Relaxed structures: Li2Pd4ZnSn

One point defect at a time was put into Li2Pd4ZnSn: Pd-on-Zn antisite; Sn-on-Zn antisite. The perfect cell has 32 atoms. Its lattice was held, and the atoms relaxed.

Li2Pd4ZnSn (R-3m), relaxed in PBEsol (VASP):
{"group": "R-3m", "cell": {"a": 4.315, "c": 21.182}, "sites": [["Li", "6c", 0, 0, 0.2485], ["Pd", "6c", 0, 0, 0.1271], ["Pd", "6c", 0, 0, 0.3789], ["Sn", "3a", 0, 0, 0], ["Zn", "3b", 0, 0, 0.5]]}

A neutral Pd-on-Zn antisite in Li2Pd4ZnSn (R-3m), 32-atom cell, relaxed in PBEsol (VASP):
{"group": "R-3m", "cell": {"a": 8.63, "c": 21.182}, "sites": [["Li", "6c", 0, 0, 0.2513], ["Li", "18h", 0.007, 0.5035, 0.7468], ["Pd", "3a", 0, 0, 0], ["Pd", "6c", 0, 0, 0.1255], ["Pd", "6c", 0, 0, 0.3734], ["Pd", "18h", 0.0018, 0.5009, 0.1215], ["Pd", "18h", 0.008, 0.504, 0.3734], ["Sn", "3b", 0, 0, 0.5], ["Sn", "9d", 0, 0.5, 0.5], ["Zn", "9e", 0, 0.5, 0]]}

A neutral Sn-on-Zn antisite in Li2Pd4ZnSn (R-3m), 32-atom cell, relaxed in PBEsol (VASP):
{"group": "R-3m", "cell": {"a": 8.63, "c": 21.182}, "sites": [["Li", "6c", 0, 0, 0.2511], ["Li", "18h", 0.0018, 0.5009, 0.2509], ["Pd", "6c", 0, 0, 0.1246], ["Pd", "6c", 0, 0, 0.3727], ["Pd", "18h", 0, 0.5, 0.8787], ["Pd", "18h", 0.0074, 0.5037, 0.3733], ["Sn", "3a", 0, 0, 0], ["Sn", "3b", 0, 0, 0.5], ["Sn", "9d", 0, 0.5, 0.5], ["Zn", "9e", 0, 0.5, 0]]}
